Relaxed structures from a DFT study of Ga on Te's site in TeO2 (P41212)

They can include metastable forms and reference structures, such as a clean host or a free molecule. Learned potentials proposed many of the starting structures, and made any amorphous part.

A periodic cell (1 Ga, 32 O and 15 Te atoms, charge -3), relaxed in r2SCAN:
48
Lattice="-9.6885 0 0 0 -9.6885 0 -4.8443 -4.8443 7.7035" pbc="T T T"
Te -4.76 -9.518 0.002
Te -4.685 -4.684 0.002
Ga 0 -0.001 -0.001
O -7.778 -1.256 0.424
O -8.042 -6.101 0.514
O -3.088 -5.974 0.488
O -3.166 -1.12 0.549
O -4.178 -8.364 1.384
O -8.939 -3.64 1.398
O -4.083 -3.571 1.395
O -8.979 -8.485 1.598
Te -7.571 -7.303 1.932
Te -2.516 -7.147 1.855
Te -7.376 -2.292 1.887
Te -2.524 -2.203 1.936
O -6.101 -10.299 2.445
O -10.83 -5.549 2.392
O -6.059 -5.406 2.378
O -11.153 -10.292 2.656
O -8.599 -11.424 3.225
O -3.772 -11.488 3.307
O -3.587 -6.535 3.261
O -8.454 -6.537 3.457
Te -4.973 -4.961 3.814
Te -9.805 -9.817 3.892
Te -4.967 -9.811 3.852
Te -9.793 -4.949 3.851
O -11.381 -3.61 4.247
O -6.644 -8.617 4.397
O -11.379 -8.431 4.442
O -6.581 -3.755 4.48
O -5.448 -6.31 5.049
O -10.25 -10.903 5.328
O -5.455 -10.946 5.259
O -10.393 -5.986 5.311
Te -12.147 -12.415 5.772
Te -7.136 -12.22 5.818
Te -11.99 -7.359 5.849
Te -7.049 -7.368 5.768
O -13.328 -4.134 6.106
O -13.21 -9.022 6.319
O -8.417 -8.927 6.312
O -8.485 -4.094 6.306
O -10.946 -12.885 7.191
O -5.966 -8.009 7.155
O -10.82 -7.933 7.217
O -6.099 -12.623 7.28
Te -14.364 -9.603 7.702

A periodic cell (1 Ga, 32 O and 15 Te atoms, charge -1), relaxed in r2SCAN:
48
Lattice="-9.6885 0 0 0 -9.6885 0 -4.8443 -4.8443 7.7035" pbc="T T T"
Te -4.736 -9.575 0.008
Ga -9.196 -9.188 0.008
Te -4.706 -4.705 0.004
O -8.009 -6.03 0.536
O -3.089 -6.044 0.506
O -3.122 -1.16 0.496
O -8.302 -1.145 0.473
O -4.171 -8.441 1.401
O -9.063 -3.625 1.436
O -4.129 -3.588 1.397
O -8.971 -8.355 1.607
Te -7.567 -2.222 1.835
Te -2.554 -7.17 1.924
Te -2.546 -2.254 1.919
Te -7.452 -7.156 1.966
O -6.189 -10.342 2.432
O -10.907 -5.576 2.432
O -6.068 -5.474 2.405
O -11.013 -10.331 2.465
O -8.608 -11.458 3.333
O -3.74 -11.462 3.297
O -3.668 -6.619 3.329
O -8.439 -6.534 3.457
Te -4.978 -4.997 3.849
Te -5.035 -9.878 3.852
Te -9.836 -9.824 3.857
Te -9.824 -4.979 3.855
O -11.394 -3.612 4.254
O -6.629 -8.597 4.409
O -11.467 -8.52 4.377
O -6.613 -3.773 4.378
O -5.489 -6.187 5.226
O -5.493 -11.039 5.268
O -10.325 -10.923 5.291
O -10.414 -6.074 5.271
Te -12.009 -12.3 5.739
Te -12.013 -7.402 5.78
Te -7.104 -7.394 5.783
Te -7.067 -12.412 5.869
O -13.216 -4.124 6.106
O -13.29 -9.013 6.301
O -8.44 -8.975 6.308
O -8.478 -4.213 6.268
O -6.001 -13.145 7.24
O -10.883 -12.855 7.17
O -6.011 -7.968 7.209
O -10.893 -7.936 7.202
Te -14.42 -9.575 7.697

A periodic cell (1 Ga, 32 O and 15 Te atoms, charge -2, atomic moments summing to 0.7 μB), relaxed in r2SCAN:
48
Lattice="-9.6885 0 0 0 -9.6885 0 -4.8443 -4.8443 7.7035" pbc="T T T"
Te -4.729 -9.54 0.006
Ga -9.427 -9.422 0.011
Te -9.543 -4.724 0.004
Te -4.689 -4.688 0.007
O -8.017 -6.052 0.518
O -3.081 -6.006 0.498
O -8.001 -1.194 0.457
O -3.118 -1.134 0.522
O -4.158 -8.399 1.398
O -8.988 -3.624 1.427
O -4.102 -3.574 1.401
O -8.951 -8.426 1.566
Te -7.506 -7.223 1.935
Te -2.534 -7.149 1.901
Te -7.439 -2.257 1.874
Te -2.524 -2.223 1.935
O -6.125 -10.305 2.445
O -10.874 -5.543 2.418
O -6.068 -5.438 2.405
O -11.063 -10.311 2.55
O -3.745 -11.461 3.308
O -8.583 -11.431 3.288
O -3.634 -6.572 3.301
O -8.458 -6.539 3.436
Te -4.981 -4.961 3.839
Te -9.807 -9.824 3.876
Te -4.985 -9.826 3.858
Te -9.805 -4.957 3.856
O -11.397 -3.62 4.278
O -6.619 -8.582 4.406
O -11.417 -8.479 4.418
O -6.587 -3.732 4.425
O -5.472 -6.212 5.167
O -5.467 -10.963 5.273
O -10.283 -10.917 5.305
O -10.385 -6.03 5.293
Te -12.071 -12.35 5.78
Te -7.104 -12.28 5.841
Te -11.994 -7.375 5.815
Te -7.071 -7.364 5.78
O -13.27 -4.105 6.158
O -13.245 -8.998 6.317
O -8.419 -8.946 6.316
O -8.467 -4.144 6.288
O -10.893 -12.855 7.195
O -5.98 -7.958 7.193
O -10.852 -7.921 7.219
O -6.039 -12.839 7.257

A periodic cell (1 Ga, 32 O and 15 Te atoms, charge -3), relaxed in r2SCAN:
48
Lattice="-9.6885 0 0 0 -9.6885 0 -4.8443 -4.8443 7.7035" pbc="T T T"
Te -4.71 -9.503 0.001
Te -4.583 -4.68 0.037
Te -9.508 -4.762 0.116
O -9.382 -1.091 0.374
O -3.022 -6.111 0.515
O -7.826 -6 0.491
O -3.067 -1.085 0.541
O -3.875 -3.614 1.396
Te -7.64 -1.259 1.357
O -4.219 -8.416 1.456
O -9.105 -8.104 1.528
O -9.166 -3.804 1.638
Te -7.437 -7.183 1.918
Te -2.306 -2.118 1.912
Te -2.525 -7.183 1.989
O -5.991 -5.486 2.386
O -11.056 -10.105 2.527
O -10.906 -5.652 2.498
O -5.793 -10.708 2.598
O -8.511 -11.056 3.125
O -3.442 -11.497 3.413
O -3.655 -6.584 3.359
O -8.355 -6.506 3.44
Te -9.746 -9.693 3.85
Te -4.961 -4.971 3.841
Te -9.742 -4.948 3.812
Te -4.806 -9.959 3.931
O -11.331 -3.628 4.281
O -6.498 -8.649 4.373
O -6.594 -3.767 4.396
O -11.52 -8.425 4.47
O -10.183 -10.908 5.189
O -5.479 -6.165 5.22
O -10.33 -6.031 5.268
O -5.31 -11.094 5.367
Te -11.947 -12.248 5.715
Te -7.077 -12.276 5.761
Te -7.027 -7.478 5.758
Te -11.911 -7.361 5.93
O -13.191 -3.974 6.167
O -8.308 -9.103 6.271
O -8.438 -4.081 6.289
O -13.178 -8.898 6.481
O -10.79 -12.786 7.145
O -6.122 -12.918 7.233
O -6.005 -8.079 7.197
O -10.587 -7.922 7.153
Ga -14.283 -13.873 7.644

A periodic cell (1 Ga, 32 O and 15 Te atoms, charge -2, atomic moments summing to 0.7 μB), relaxed in r2SCAN:
48
Lattice="-9.6885 0 0 0 -9.6885 0 -4.8443 -4.8443 7.7035" pbc="T T T"
Te -4.654 -9.52 0.035
Te -4.648 -4.63 0.019
Te -9.53 -4.721 0.051
O -9.166 -1.268 0.372
O -7.93 -6.048 0.515
O -3.033 -6.007 0.497
O -3.034 -1.076 0.53
O -4.117 -8.367 1.423
O -3.999 -3.53 1.385
O -8.818 -8.404 1.549
O -9.048 -3.677 1.506
Te -7.682 -1.784 1.577
Te -7.371 -7.164 1.941
Te -2.507 -7.117 1.934
Te -2.405 -2.165 1.939
O -10.856 -5.547 2.45
O -6.001 -5.419 2.398
O -5.924 -10.311 2.491
O -11.028 -10.196 2.533
O -8.558 -11.256 3.273
O -3.61 -6.55 3.338
O -3.592 -11.457 3.355
O -8.391 -6.538 3.417
Te -9.728 -4.943 3.835
Te -4.862 -9.845 3.923
Te -9.774 -9.741 3.879
Te -4.946 -4.937 3.851
O -11.292 -3.573 4.277
O -6.534 -8.583 4.411
O -11.473 -8.457 4.415
O -6.567 -3.735 4.4
O -5.448 -6.145 5.222
O -5.373 -11.03 5.315
O -10.246 -10.863 5.297
O -10.334 -6.029 5.26
Te -11.95 -12.274 5.754
Te -7.022 -12.304 5.825
Te -7.048 -7.392 5.773
Te -11.961 -7.342 5.815
O -13.141 -4.087 6.133
O -8.423 -8.956 6.264
O -8.407 -4.117 6.3
O -13.223 -8.919 6.387
O -10.813 -12.813 7.188
O -6.046 -8.053 7.206
O -10.788 -7.864 7.199
O -5.987 -12.972 7.252
Ga -14.153 -14.016 7.647

A periodic cell (1 Ga, 64 O and 31 Te atoms, charge -3), relaxed in r2SCAN:
96
Lattice="0 9.6885 -7.7035 9.6885 0 -7.7035 -9.6885 0 -7.7035" pbc="T T T"
O -1.508 9.188 -20.525
O 1.013 8.156 -19.915
Te -0.175 9.611 -19.256
O -1.694 6.037 -18.773
O -0.668 8.456 -17.836
O 4.31 8.35 -17.696
Te -2.242 7.129 -17.347
Te 2.632 7.135 -17.346
O -3.448 5.468 -16.795
O 1.262 5.583 -16.816
O -1.121 6.658 -15.91
O 3.64 6.584 -15.841
Ga 0.177 0.628 -15.469
Te -4.612 4.988 -15.388
Te 0.181 5.019 -15.395
Te 4.968 4.99 -15.371
O -2.999 3.682 -14.889
O 1.786 3.777 -14.899
O 1.771 8.532 -14.884
O 6.632 8.563 -14.923
O -3.113 8.577 -14.791
O -4.071 6.097 -13.973
O 5.612 6.106 -14.024
O 0.697 6.152 -13.975
Te -7.766 8.389 -13.963
O 0.473 1.637 -13.918
Te 2.137 2.512 -13.511
Te -2.487 2.553 -13.472
Te -2.487 7.415 -13.456
Te 2.328 7.416 -13.475
Te 7.229 7.52 -13.473
O -6.059 4.119 -12.951
O -1.153 4.157 -12.979
O 3.666 4.217 -13.015
O -1.163 9.003 -12.984
O 3.599 9.041 -12.993
O -5.873 8.622 -12.754
O -3.595 3.155 -12.083
O 5.956 7.897 -12.111
O 5.97 3.049 -12.015
O 1.303 3.217 -11.958
O 1.231 7.948 -12.035
O -3.455 7.918 -11.918
Te 4.716 4.696 -11.571
Te 4.73 9.537 -11.561
Te -4.943 4.715 -11.532
Te -0.112 4.697 -11.504
Te -4.883 9.454 -11.472
Te -0.092 9.518 -11.508
O -6.544 1.199 -11.116
O 3.134 1.063 -11.001
O -1.873 1.181 -10.952
O -6.555 5.931 -10.972
O -1.769 5.908 -11.019
O 3.061 5.979 -11.026
O 9.044 3.549 -10.166
O -5.389 3.55 -10.154
O -0.652 8.337 -10.174
O 4.142 8.45 -10.162
O -0.651 3.517 -10.149
O 4.163 3.571 -10.146
Te -7.163 2.244 -9.664
Te 7.431 2.314 -9.678
Te -2.325 2.314 -9.557
Te 2.594 2.256 -9.645
Te 2.564 7.031 -9.552
Te -2.255 7.055 -9.597
O -8.401 0.8 -9.236
O 1.264 0.668 -9.102
O 6.072 0.707 -9.149
O -3.65 5.522 -9.136
O -3.604 0.71 -9.015
O 1.315 5.513 -8.997
O 3.871 6.553 -8.299
O -6.024 1.721 -8.232
O -1.167 1.738 -8.171
O 3.696 1.734 -8.203
O 8.404 1.677 -8.222
O -1.212 6.347 -8.215
Te -4.783 0.15 -7.657
Te 0.147 0.148 -7.682
Te 5.021 0.151 -7.7
Te 0.129 4.849 -7.619
O 0.2 8.571 -7.274
O -3.131 3.622 -7.154
O 1.843 3.624 -7.217
O 0.71 1.262 -6.283
O 5.56 1.297 -6.296
O -4.321 1.262 -6.215
O 0.473 5.781 -6.078
Te 2.378 2.551 -5.778
Te -2.623 2.487 -5.741
O -1.336 4.001 -5.191
O 1.194 3.081 -4.395
Te -0.088 4.667 -3.949
O -1.733 1.13 -3.349

A periodic cell (1 Ga, 64 O and 31 Te atoms, charge -1), relaxed in r2SCAN:
96
Lattice="0 9.6885 -7.7035 9.6885 0 -7.7035 -9.6885 0 -7.7035" pbc="T T T"
O -1.334 9.06 -20.687
O 1.056 7.936 -19.78
Te -0.187 9.566 -19.286
Te 4.625 9.553 -19.315
O -1.71 5.954 -18.703
O -0.727 8.45 -17.855
O 4.109 8.417 -17.901
Te 2.546 7.108 -17.355
Te -2.27 7.115 -17.328
O -3.576 5.507 -16.809
O 1.263 5.499 -16.807
O -1.147 6.606 -15.907
O 3.686 6.596 -15.943
Te -4.703 4.983 -15.408
Te 0.15 4.973 -15.386
O -3.078 3.667 -14.893
O 1.712 3.684 -14.874
O -8.343 8.532 -14.94
O -3.079 8.538 -14.911
O 1.746 8.521 -14.893
O 6.557 8.513 -14.909
O -4.178 6.109 -14.007
O 0.683 6.111 -13.981
O 5.535 6.116 -14.007
O 0.716 1.359 -13.819
Te -7.596 7.478 -13.576
Te -2.55 2.547 -13.472
Te -2.57 7.416 -13.488
Te 2.301 7.39 -13.493
Te 7.134 7.418 -13.488
Te 2.229 2.542 -13.441
O -6.108 4.147 -12.967
O -1.22 4.135 -12.963
O 3.622 4.243 -12.99
O -1.236 8.96 -12.962
O 3.605 9.003 -12.995
O -6.22 9.067 -13.021
O -3.671 3.107 -12.075
O 1.203 7.918 -12.056
O 6.001 7.902 -12.063
O -3.731 7.977 -12.114
O 5.987 3.06 -12.043
O 1.234 3.197 -11.966
Te -4.982 4.717 -11.553
Te 4.719 4.704 -11.559
Te 4.723 9.548 -11.576
Te -0.138 4.721 -11.537
Te -0.12 9.499 -11.53
O -6.492 1.228 -11.146
O -1.768 1.2 -11.057
O 3.049 1.169 -11.05
O -6.626 5.984 -11.069
O -1.786 5.996 -11.051
O 3.11 6.014 -11.039
O 4.139 8.464 -10.151
O 9.069 3.467 -10.09
O -5.443 3.618 -10.125
O -0.682 3.6 -10.119
O 4.15 3.578 -10.146
O -0.626 8.35 -10.131
Te -7.144 2.226 -9.671
Te -2.295 2.299 -9.62
Te 2.557 2.301 -9.624
Te -2.268 7.13 -9.625
Te 2.55 7.135 -9.641
Te 7.48 2.088 -9.536
O -8.331 0.716 -9.292
O 6.058 0.612 -9.154
O -3.575 0.68 -9.131
O 1.265 0.674 -9.113
O -3.57 5.532 -9.106
O 1.254 5.52 -9.103
O 8.531 1.341 -8.17
O -6.003 1.708 -8.239
O -1.164 1.743 -8.22
O 3.692 1.74 -8.225
O -1.173 6.553 -8.204
O 3.671 6.607 -8.22
Te -4.712 0.146 -7.726
Te 0.142 0.14 -7.705
Te 4.962 0.114 -7.698
Ga -9.205 0.483 -7.703
Te -4.702 4.985 -7.704
Te 0.117 4.96 -7.712
O -3.091 3.683 -7.169
O 1.742 3.689 -7.184
O -4.186 1.259 -6.305
O 0.677 1.262 -6.296
O 5.524 1.251 -6.307
O 0.615 6.056 -6.256
Te -2.578 2.544 -5.757
Te 2.303 2.555 -5.784
O -1.269 4.107 -5.211
O 1.171 3.046 -4.359
Te -0.134 4.622 -3.797
O -1.749 1.053 -3.332

A periodic cell (1 Ga, 64 O and 31 Te atoms, charge -2, atomic moments summing to 0.7 μB), relaxed in r2SCAN:
96
Lattice="0 9.6885 -7.7035 9.6885 0 -7.7035 -9.6885 0 -7.7035" pbc="T T T"
O -1.374 9.008 -20.628
O 1.092 7.932 -19.803
Te -0.159 9.52 -19.295
Te 4.663 9.535 -19.265
O -1.739 5.986 -18.738
O 4.133 8.396 -17.859
O -0.689 8.412 -17.847
Te -2.276 7.123 -17.331
Te 2.536 7.083 -17.337
O -3.57 5.508 -16.807
O 1.248 5.482 -16.806
O -1.162 6.598 -15.912
O 3.657 6.572 -15.91
Te 0.123 4.937 -15.395
Te -4.705 4.984 -15.408
O 1.649 3.622 -14.891
O -3.111 3.674 -14.883
O -8.019 8.465 -14.948
O -3.093 8.525 -14.903
O 1.723 8.499 -14.902
O 6.521 8.498 -14.897
O -4.18 6.117 -14.006
O 0.671 6.072 -13.991
O 5.511 6.073 -14.004
O 0.675 1.244 -13.85
Te 2.132 2.433 -13.48
Te -2.552 2.517 -13.502
Te -7.465 7.404 -13.536
Te -2.568 7.413 -13.483
Te 2.271 7.379 -13.485
Te 7.102 7.401 -13.479
O -6.114 4.126 -12.959
O -1.243 4.122 -12.977
O 3.554 4.224 -12.985
O -6.156 9.018 -12.974
O -1.281 9.002 -12.967
O 3.574 8.995 -12.993
O -3.67 3.071 -12.084
O 5.955 3.076 -12.082
O 1.155 7.924 -12.082
O 5.948 7.882 -12.068
O -3.707 7.951 -12.077
O 1.163 3.122 -11.99
Te 4.655 4.715 -11.582
Te 4.677 9.541 -11.564
Te -4.976 4.657 -11.529
Te -0.149 4.679 -11.547
Te -0.171 9.532 -11.521
O 3.061 1.14 -11.033
O -1.765 1.16 -11.03
O -6.613 5.96 -11.03
O -1.807 5.952 -11.044
O 3.071 6.023 -11.028
O 4.123 3.58 -10.151
O -0.683 8.32 -10.185
O 9.015 3.538 -10.136
O -5.467 3.558 -10.125
O -0.696 3.578 -10.117
O 4.12 8.45 -10.133
Te -7.256 2.134 -9.63
Te 7.404 2.226 -9.575
Te -2.31 2.273 -9.624
Te 2.548 2.293 -9.631
Te -2.288 7.104 -9.632
Te 2.517 7.139 -9.608
O 6.048 0.639 -9.14
O -3.614 0.671 -9.118
O 1.25 0.666 -9.11
O -3.614 5.51 -9.106
O 1.248 5.508 -9.103
O -6.065 1.651 -8.22
O -1.188 1.725 -8.209
O 3.669 1.747 -8.215
O 8.466 1.671 -8.165
O -1.189 6.523 -8.215
O 3.675 6.58 -8.228
Te -4.752 0.124 -7.717
Te 0.127 0.128 -7.704
Te 4.954 0.114 -7.705
Ga -9.465 0.224 -7.704
Te -4.738 4.951 -7.704
Te 0.113 4.954 -7.704
O -3.12 3.655 -7.201
O 1.744 3.668 -7.193
O -4.208 1.246 -6.304
O 0.666 1.248 -6.296
O 5.508 1.247 -6.304
O 0.639 6.046 -6.267
Te -2.608 2.537 -5.773
Te 2.29 2.549 -5.776
O -1.297 4.136 -5.251
O 1.135 3.062 -4.376
Te -0.156 4.666 -3.848
O 3.122 1.167 -3.419
O -1.757 1.097 -3.31
O 1.247 0.674 -1.555

A periodic cell (1 Ga, 32 O and 15 Te atoms, charge -1), relaxed in HSE06:
48
Lattice="-9.6885 0 0 0 -9.6885 0 -4.8443 -4.8443 7.7035" pbc="T T T"
Te -4.718 -9.56 0.007
Ga -9.191 -9.186 0.007
Te -4.687 -4.686 0.003
O -8.019 -6.025 0.542
O -3.101 -6.045 0.505
O -3.136 -1.162 0.498
O -8.319 -1.144 0.471
O -4.16 -8.44 1.395
O -9.052 -3.622 1.432
O -4.12 -3.588 1.395
O -8.958 -8.348 1.591
Te -7.601 -2.19 1.836
Te -2.572 -7.154 1.923
Te -2.562 -2.239 1.919
Te -7.467 -7.144 1.965
O -6.189 -10.355 2.437
O -10.907 -5.589 2.435
O -6.061 -5.479 2.407
O -11.017 -10.344 2.473
O -3.743 -11.45 3.292
O -8.61 -11.446 3.338
O -3.667 -6.606 3.324
O -8.443 -6.525 3.447
Te -4.993 -5.01 3.85
Te -5.051 -9.895 3.854
Te -9.854 -9.841 3.858
Te -9.839 -4.993 3.854
O -11.382 -3.615 4.263
O -6.616 -8.599 4.413
O -11.455 -8.517 4.38
O -6.603 -3.774 4.374
O -5.502 -6.188 5.219
O -5.506 -11.04 5.265
O -10.328 -10.915 5.292
O -10.428 -6.071 5.269
Te -11.995 -12.315 5.74
Te -11.998 -7.418 5.779
Te -7.088 -7.409 5.781
Te -7.036 -12.446 5.87
O -13.205 -4.11 6.121
O -13.29 -9.001 6.309
O -8.439 -8.964 6.309
O -8.473 -4.203 6.27
O -5.997 -13.163 7.242
O -10.877 -12.866 7.164
O -6.012 -7.982 7.204
O -10.895 -7.947 7.201
Te -14.408 -9.561 7.7

A periodic cell (1 Ga, 32 O and 15 Te atoms, charge -2, net moment 1 μB), relaxed in HSE06:
48
Lattice="-9.6885 0 0 0 -9.6885 0 -4.8443 -4.8443 7.7035" pbc="T T T"
Te -4.715 -9.528 0.004
Ga -9.423 -9.419 0.008
Te -9.532 -4.713 0.006
Te -4.669 -4.668 0.007
O -8.026 -6.046 0.522
O -3.095 -6.005 0.5
O -7.996 -1.198 0.462
O -3.124 -1.134 0.527
O -4.148 -8.403 1.393
O -8.981 -3.624 1.424
O -4.091 -3.57 1.398
O -8.943 -8.416 1.551
Te -7.525 -7.209 1.933
Te -2.551 -7.134 1.898
Te -7.456 -2.246 1.873
Te -2.54 -2.204 1.942
O -6.127 -10.323 2.449
O -10.88 -5.555 2.423
O -6.059 -5.438 2.405
O -11.057 -10.324 2.555
O -8.582 -11.42 3.285
O -3.744 -11.446 3.308
O -3.633 -6.563 3.299
O -8.469 -6.532 3.424
Te -4.997 -4.97 3.833
Te -9.818 -9.84 3.884
Te -5.001 -9.842 3.857
Te -9.824 -4.976 3.858
O -11.386 -3.627 4.291
O -6.605 -8.582 4.405
O -11.409 -8.477 4.419
O -6.578 -3.732 4.427
O -5.485 -6.208 5.161
O -5.484 -10.965 5.266
O -10.283 -10.906 5.308
O -10.398 -6.035 5.291
Te -12.057 -12.367 5.782
Te -7.092 -12.298 5.841
Te -11.979 -7.393 5.818
Te -7.053 -7.381 5.774
O -13.26 -4.096 6.171
O -13.249 -8.989 6.322
O -8.416 -8.933 6.318
O -8.467 -4.136 6.291
O -10.888 -12.865 7.191
O -5.98 -7.965 7.188
O -10.852 -7.935 7.218
O -6.044 -12.835 7.253

A periodic cell (1 Ga, 32 O and 15 Te atoms, charge -3), relaxed in HSE06:
48
Lattice="-9.6885 0 0 0 -9.6885 0 -4.8443 -4.8443 7.7035" pbc="T T T"
Te -4.69 -9.494 0.009
Te -4.553 -4.678 0.039
Te -9.479 -4.747 0.112
O -9.398 -1.046 0.389
O -3.018 -6.099 0.533
O -7.823 -5.994 0.495
O -3.076 -1.09 0.55
Te -7.67 -1.217 1.337
O -4.192 -8.413 1.447
O -3.858 -3.616 1.39
O -9.122 -8.071 1.504
O -9.157 -3.801 1.624
Te -7.463 -7.172 1.917
Te -2.329 -2.109 1.924
Te -2.523 -7.162 1.993
O -5.985 -5.515 2.389
O -10.91 -5.652 2.514
O -5.8 -10.677 2.574
O -11.082 -10.114 2.557
O -8.519 -11.051 3.095
O -3.469 -11.501 3.402
O -3.645 -6.576 3.36
O -8.363 -6.494 3.429
Te -9.758 -9.712 3.844
Te -9.757 -4.966 3.828
Te -4.973 -5.005 3.84
Te -4.82 -9.979 3.922
O -11.324 -3.625 4.302
O -6.489 -8.658 4.372
O -6.591 -3.784 4.397
O -11.487 -8.413 4.487
O -10.186 -10.905 5.189
O -5.489 -6.191 5.199
O -5.349 -11.102 5.341
O -10.333 -6.024 5.282
Te -11.936 -12.269 5.733
Te -7.073 -12.293 5.742
Te -7.011 -7.505 5.754
Te -11.884 -7.379 5.957
O -13.195 -3.971 6.178
O -8.298 -9.101 6.275
O -8.438 -4.088 6.295
O -13.156 -8.897 6.482
O -10.791 -12.804 7.148
O -6.128 -12.91 7.214
O -5.987 -8.093 7.182
O -10.577 -7.939 7.17
Ga -14.29 -13.842 7.64

A periodic cell (1 Ga, 32 O and 15 Te atoms, charge -1), relaxed in DD-RSH-CAM:
48
Lattice="-9.6885 0 0 0 -9.6885 0 -4.8443 -4.8443 7.7035" pbc="T T T"
Te -4.695 -9.537 0.009
Ga -9.189 -9.185 0.004
Te -4.672 -4.671 0.002
O -3.116 -6.001 0.545
O -8.361 -1.117 0.51
O -3.15 -1.14 0.534
O -8.019 -5.966 0.577
O -4.138 -8.41 1.363
O -9.067 -3.587 1.406
O -4.123 -3.564 1.369
O -8.947 -8.292 1.546
Te -7.629 -2.18 1.826
Te -2.59 -7.119 1.924
Te -2.597 -2.225 1.926
Te -7.499 -7.112 1.957
O -6.067 -5.475 2.441
O -11.063 -10.364 2.511
O -6.225 -10.372 2.468
O -10.929 -5.591 2.462
O -8.65 -11.428 3.291
O -3.777 -11.448 3.268
O -3.679 -6.595 3.307
O -8.473 -6.513 3.417
Te -9.879 -9.852 3.849
Te -5.082 -9.926 3.854
Te -9.856 -5.011 3.854
Te -5.007 -5.037 3.858
O -11.365 -3.638 4.291
O -6.61 -8.631 4.437
O -11.442 -8.528 4.398
O -6.585 -3.813 4.419
O -5.524 -11.076 5.236
O -5.521 -6.229 5.187
O -10.432 -6.09 5.242
O -10.322 -10.919 5.259
Te -11.961 -12.344 5.748
Te -11.964 -7.436 5.779
Te -7.073 -7.444 5.776
Te -7.025 -12.474 5.88
O -13.146 -4.099 6.162
O -13.259 -8.98 6.34
O -8.413 -8.967 6.335
O -8.438 -4.218 6.3
O -10.817 -12.866 7.129
O -5.968 -13.204 7.201
O -10.85 -7.962 7.16
O -5.989 -7.996 7.169
Te -14.382 -9.536 7.698

A periodic cell (1 Ga, 32 O and 15 Te atoms, charge -2, net moment 1 μB), relaxed in DD-RSH-CAM:
48
Lattice="-9.6885 0 0 0 -9.6885 0 -4.8443 -4.8443 7.7035" pbc="T T T"
Te -4.694 -9.502 0.007
Ga -9.415 -9.412 0.006
Te -9.504 -4.691 0.004
Te -4.655 -4.653 0.007
O -3.104 -5.977 0.536
O -7.987 -1.182 0.494
O -8.025 -5.998 0.552
O -3.137 -1.108 0.564
O -4.137 -8.375 1.367
O -8.985 -3.594 1.397
O -4.092 -3.546 1.371
O -8.944 -8.369 1.503
Te -7.561 -7.185 1.921
Te -2.569 -7.106 1.905
Te -7.478 -2.235 1.882
Te -2.565 -2.188 1.944
O -6.061 -5.434 2.435
O -6.157 -10.345 2.48
O -10.91 -5.555 2.453
O -11.087 -10.346 2.583
O -8.617 -11.403 3.254
O -3.767 -11.436 3.285
O -3.651 -6.554 3.282
O -8.505 -6.525 3.385
Te -5.012 -4.992 3.844
Te -9.837 -9.853 3.872
Te -5.028 -9.869 3.857
Te -9.845 -4.998 3.858
O -11.374 -3.659 4.331
O -6.596 -8.608 4.43
O -11.4 -8.493 4.435
O -6.561 -3.768 4.46
O -5.506 -6.24 5.132
O -5.502 -10.997 5.234
O -10.282 -10.905 5.279
O -10.401 -6.065 5.262
Te -12.031 -12.403 5.795
Te -7.082 -12.318 5.832
Te -11.954 -7.41 5.811
Te -7.035 -7.407 5.771
O -13.215 -4.096 6.215
O -13.221 -8.979 6.348
O -8.393 -8.934 6.346
O -8.439 -4.139 6.318
O -10.841 -12.865 7.162
O -6.029 -12.827 7.22
O -5.954 -7.98 7.152
O -10.824 -7.945 7.181

A periodic cell (1 Ga, 32 O and 15 Te atoms, charge -3), relaxed in DD-RSH-CAM:
48
Lattice="-9.6885 0 0 0 -9.6885 0 -4.8443 -4.8443 7.7035" pbc="T T T"
Te -4.66 -9.477 0.013
Te -4.505 -4.685 0.044
Te -9.431 -4.745 0.101
O -9.477 -0.957 0.399
O -7.786 -5.946 0.533
O -2.995 -6.057 0.578
O -3.098 -1.073 0.584
Te -7.747 -1.154 1.295
O -4.146 -8.379 1.403
O -3.838 -3.603 1.369
O -9.158 -7.965 1.471
O -9.161 -3.816 1.607
Te -7.501 -7.138 1.929
Te -2.375 -2.11 1.93
Te -2.514 -7.138 2.002
O -5.981 -5.557 2.42
O -5.836 -10.61 2.519
O -11.143 -10.147 2.618
O -10.944 -5.65 2.569
O -8.567 -11.036 3.031
O -3.657 -6.59 3.34
O -3.543 -11.525 3.36
O -8.394 -6.451 3.419
Te -9.79 -9.734 3.838
Te -4.857 -10.023 3.896
Te -4.97 -5.071 3.852
Te -9.779 -4.977 3.85
O -11.333 -3.632 4.334
O -6.477 -8.706 4.399
O -6.572 -3.87 4.434
O -11.442 -8.403 4.515
O -10.16 -10.913 5.175
O -5.483 -6.266 5.174
O -5.408 -11.17 5.258
O -10.334 -6.017 5.288
Te -7.082 -12.334 5.695
Te -11.915 -12.282 5.75
Te -6.971 -7.558 5.765
Te -11.843 -7.412 5.989
O -13.18 -13.605 6.235
O -8.232 -9.126 6.319
O -8.419 -4.107 6.311
O -13.09 -8.897 6.515
O -10.755 -12.801 7.123
O -10.51 -7.977 7.136
O -6.149 -12.87 7.179
O -5.91 -8.114 7.151
Ga -14.327 -13.76 7.644

A periodic cell (32 O and 16 Te atoms), relaxed in DD-RSH-CAM:
48
Lattice="-9.6885 0 0 0 -9.6885 0 -4.8443 -4.8443 7.7035" pbc="T T T"
Te -9.485 -9.517 0.004
Te -4.637 -9.519 0.017
Te -9.489 -4.671 0.018
Te -4.641 -4.671 0.015
O -7.951 -1.174 0.546
O -7.959 -5.995 0.554
O -3.107 -5.998 0.557
O -3.106 -1.14 0.56
O -8.95 -8.423 1.394
O -4.129 -8.408 1.404
O -8.977 -3.578 1.419
O -4.111 -3.571 1.399
Te -7.425 -7.096 1.937
Te -2.584 -7.102 1.945
Te -7.43 -2.26 1.948
Te -2.58 -2.25 1.945
O -10.981 -10.39 2.492
O -6.126 -10.398 2.481
O -10.97 -5.558 2.483
O -6.127 -5.549 2.482
O -8.549 -11.421 3.322
O -3.704 -11.431 3.323
O -8.55 -6.593 3.312
O -3.709 -6.579 3.319
Te -9.855 -9.881 3.866
Te -5.005 -9.891 3.863
Te -9.844 -5.045 3.859
Te -5.007 -5.042 3.862
O -11.407 -8.583 4.42
O -6.558 -8.581 4.408
O -11.396 -3.728 4.401
O -6.566 -3.729 4.413
O -10.363 -10.998 5.245
O -5.503 -10.998 5.249
O -10.353 -6.153 5.243
O -5.52 -6.156 5.242
Te -11.909 -12.314 5.789
Te -7.065 -12.312 5.801
Te -11.913 -7.462 5.804
Te -7.072 -7.472 5.792
O -8.363 -9.005 6.337
O -13.209 -4.164 6.329
O -8.356 -4.144 6.348
O -13.204 -8.98 6.358
O -10.792 -12.836 7.167
O -5.936 -12.837 7.173
O -10.778 -7.98 7.171
O -5.947 -7.98 7.174
